Relaxed structures: Y2Sc12In2SiN15

A second Si atom was put on N sites at different distances from the first, in Si-doped YSc6InN8. All runs used one cell of 32 atoms, in which the atoms and the lattice relaxed.

Y2Sc12In2SiN15 (P-1), relaxed in r2SCAN:
{"group": "P-1", "cell": {"a": 5.677, "b": 8.682, "c": 8.705, "alpha": 73.45, "beta": 89.86, "gamma": 77.44}, "sites": [["In", "1b", 0, 0, 0.5], ["In", "1h", 0.5, 0.5, 0.5], ["N", "1c", 0, 0.5, 0], ["N", "2i", 0.0673, 0.8041, 0.1424], ["N", "2i", 0.1246, 0.1268, 0.255], ["N", "2i", 0.1753, 0.4349, 0.3719], ["N", "2i", 0.2495, 0.7477, 0.5057], ["N", "2i", 0.32, 0.0676, 0.6197], ["N", "2i", 0.3774, 0.3797, 0.7443], ["N", "2i", 0.4286, 0.6823, 0.8676], ["Sc", "2i", 0.065, 0.3154, 0.6225], ["Sc", "2i", 0.1309, 0.6284, 0.7401], ["Sc", "2i", 0.1626, 0.9408, 0.8559], ["Sc", "2i", 0.3181, 0.5645, 0.1324], ["Sc", "2i", 0.3702, 0.861, 0.2733], ["Sc", "2i", 0.4338, 0.1867, 0.3746], ["Si", "1d", 0.5, 0, 0], ["Y", "2i", 0.2346, 0.2684, 0.9992]]}

Y2Sc12In2SiN15 (P-1), relaxed in PBEsol:
{"group": "P-1", "cell": {"a": 5.638, "b": 8.624, "c": 8.636, "alpha": 73.42, "beta": 89.87, "gamma": 77.47}, "sites": [["In", "1b", 0, 0, 0.5], ["In", "1h", 0.5, 0.5, 0.5], ["N", "1c", 0, 0.5, 0], ["N", "2i", 0.0675, 0.8052, 0.1409], ["N", "2i", 0.1259, 0.1267, 0.2539], ["N", "2i", 0.1744, 0.4347, 0.3714], ["N", "2i", 0.249, 0.7477, 0.5058], ["N", "2i", 0.3215, 0.0679, 0.6206], ["N", "2i", 0.3771, 0.3788, 0.7455], ["N", "2i", 0.4281, 0.6829, 0.8679], ["Sc", "2i", 0.0653, 0.3147, 0.6225], ["Sc", "2i", 0.1294, 0.6276, 0.7413], ["Sc", "2i", 0.1615, 0.9394, 0.8574], ["Sc", "2i", 0.3176, 0.5647, 0.1317], ["Sc", "2i", 0.3699, 0.8613, 0.2736], ["Sc", "2i", 0.4356, 0.1868, 0.3741], ["Si", "1d", 0.5, 0, 0], ["Y", "2i", 0.2351, 0.2684, 0.999]]}

YSc6InSiN7 (P1), close pair, relaxed in r2SCAN:
32
Lattice="5.2167 -2.3497 -0.0552 0.9598 2.4652 8.1793 -5.4286 -7.5246 0.0844" pbc="T T T"
Y 5.022 -2.568 -0.016
N -0.081 -2.496 0.095
Sc -3.124 -4.901 1.073
N 2.035 -4.85 1.149
Sc 1.956 -2.502 1.118
N -3.377 -7.636 1.202
N 4.112 -2.311 2.034
Sc -1.364 -7.533 2.147
N -1.174 -4.887 2.148
Sc -1.147 -2.566 2.148
N 0.791 -7.387 3.023
Sc 0.966 -5.04 3.01
N 0.893 -2.335 3.033
Sc 1.024 0.025 2.982
In 3.086 -2.35 3.989
N 3.088 0.016 4.006
N -2.076 -2.36 4.058
In -2.368 -5.159 4.197
Sc 0.048 -2.214 4.964
Sc -0.218 -7.649 5.092
N 0.007 -0.002 5.098
Si -0.059 -4.899 5.543
Sc 2.427 -4.505 5.937
Sc 2.012 -0.061 6.045
N 2.066 -2.313 6.057
N -3.554 -5.455 6.185
Sc 4.042 -2.319 7.174
N 3.879 -0.048 7.182
Sc -1.843 -5.335 7.348
N -1.23 -2.087 7.287
Si 0.697 -4.987 7.794
Y 0.858 -2.309 8.149

YSc6InSiN7 (P1), close pair, relaxed in PBEsol:
32
Lattice="5.1992 -2.3159 -0.0515 0.9545 2.413 8.1395 -5.3867 -7.364 0.0821" pbc="T T T"
Y 5.001 -2.525 -0.007
N -0.069 -2.45 0.075
Sc -3.111 -4.842 1.079
N 2.047 -4.767 1.127
Sc 1.977 -2.448 1.098
N -3.336 -7.413 1.204
N 4.099 -2.316 2.025
N -1.142 -4.842 2.119
Sc -1.128 -2.5 2.12
Sc -1.321 -7.305 2.158
N 0.785 -7.259 3.01
Sc 0.977 -4.912 2.978
N 0.894 -2.345 3.011
Sc 1.02 0.059 2.976
N -2.061 -2.389 4.028
In 3.068 -2.313 3.967
N 3.077 0.02 4.002
In -2.353 -4.975 4.177
Sc 0.069 -2.183 4.94
Sc -0.231 -7.5 5.09
N 0.012 -0.012 5.084
Si -0.032 -4.816 5.52
Sc 2.43 -4.476 5.902
N 2.069 -2.295 6.031
Sc 2.011 -0.045 6.03
N -3.52 -5.28 6.157
Sc 4.018 -2.304 7.147
N 3.869 -0.049 7.149
Sc -1.818 -5.131 7.319
N -1.228 -2.124 7.259
Si 0.716 -4.896 7.76
Y 0.869 -2.275 8.105

YSc6InSiN7 (P-1), middle pair, relaxed in r2SCAN:
{"group": "P-1", "cell": {"a": 4.743, "b": 5.713, "c": 8.943, "alpha": 77.76, "beta": 74.63, "gamma": 65.48}, "sites": [["In", "1g", 0, 0.5, 0.5], ["N", "1h", 0.5, 0.5, 0.5], ["N", "2i", 0.0031, 0.2544, 0.7404], ["N", "2i", 0.253, 0.1136, 0.3799], ["N", "2i", 0.2624, 0.6329, 0.8447], ["Sc", "2i", 0.2275, 0.3867, 0.1601], ["Sc", "2i", 0.2452, 0.8854, 0.6238], ["Sc", "2i", 0.5, 0.2752, 0.7243], ["Si", "1d", 0.5, 0, 0], ["Y", "1a", 0, 0, 0]]}

YSc6InSiN7 (P-1), middle pair, relaxed in PBEsol:
{"group": "P-1", "cell": {"a": 4.708, "b": 5.679, "c": 8.815, "alpha": 77.47, "beta": 74.53, "gamma": 65.52}, "sites": [["In", "1g", 0, 0.5, 0.5], ["N", "1h", 0.5, 0.5, 0.5], ["N", "2i", 0.0043, 0.2505, 0.7424], ["N", "2i", 0.2539, 0.1128, 0.3785], ["N", "2i", 0.2622, 0.6271, 0.8521], ["Sc", "2i", 0.2278, 0.3952, 0.1518], ["Sc", "2i", 0.2459, 0.8822, 0.6252], ["Sc", "2i", 0.4979, 0.7298, 0.2756], ["Si", "1d", 0.5, 0, 0], ["Y", "1a", 0, 0, 0]]}

YSc6InSiN7 (P1), far pair, relaxed in r2SCAN:
32
Lattice="5.2541 -2.3607 -0.0143 0.9715 2.3411 8.4365 -5.2625 -7.1006 0.0427" pbc="T T T"
Y -0.051 -4.564 0.026
N -0.048 -2.397 0.217
Sc 2.118 -2.354 1.079
N -3.155 -7.107 1.179
N 2.154 -4.687 1.16
Sc -3.047 -4.801 1.286
N 4.168 -2.361 2.056
N -1.068 -4.705 2.165
Sc -1.084 -2.364 2.201
Sc -1.133 -7.147 2.305
Sc 1.015 -0.024 3.009
N 0.966 -7.043 3.149
Sc 1.04 -4.731 3.116
N 0.985 -2.371 3.147
In 3.006 -2.398 4.122
N -2.1 -7.025 4.249
In -2.156 -4.742 4.226
N -2.121 -2.436 4.189
Sc 0.063 -6.86 5.185
N 0.099 -4.717 5.165
Sc -0.009 -2.568 5.281
Si -0.048 0.049 5.38
Sc 2.175 -4.727 6.131
Sc 2.327 -0.109 6.209
N -3.189 -4.686 6.299
N 2.046 -2.438 6.364
Sc -1.366 -4.716 7.434
N -1.174 -2.394 7.352
N 3.976 0.108 7.455
Sc 3.92 -2.566 7.575
Y 0.863 2.099 8.321
Si 0.983 -4.779 8.419

YSc6InSiN7 (P1), far pair, relaxed in PBEsol:
32
Lattice="5.213 -2.3461 -0.0018 0.9811 2.3209 8.3567 -5.2175 -7.0484 0.0336" pbc="T T T"
Y -0.038 -4.538 0.027
N -0.029 -2.381 0.175
Sc 2.112 -2.339 1.069
N -3.119 -7.058 1.154
Sc -3.002 -4.767 1.247
N 2.146 -4.658 1.156
N 4.142 -2.351 2.039
N -1.044 -4.686 2.14
Sc -1.064 -2.34 2.177
Sc -1.114 -7.094 2.293
Sc 1.024 -0.015 2.976
N 0.955 -6.995 3.12
Sc 1.038 -4.715 3.095
N 0.962 -2.357 3.111
N -2.091 -2.417 4.146
In 2.967 -2.37 4.085
N -2.087 -6.99 4.218
In -2.156 -4.714 4.181
Sc 0.041 -6.811 5.18
N 0.101 -4.686 5.154
Sc -0.008 -2.554 5.228
Si -0.039 0.043 5.316
Sc 2.174 -4.684 6.084
N -3.16 -4.66 6.247
Sc 2.294 -0.111 6.193
N 2.046 -2.422 6.311
Sc -1.317 -4.683 7.324
N -1.145 -2.379 7.284
N 3.993 0.09 7.36
Sc 3.93 -2.531 7.522
Si 0.996 -4.75 8.349
Y 0.901 2.092 8.258
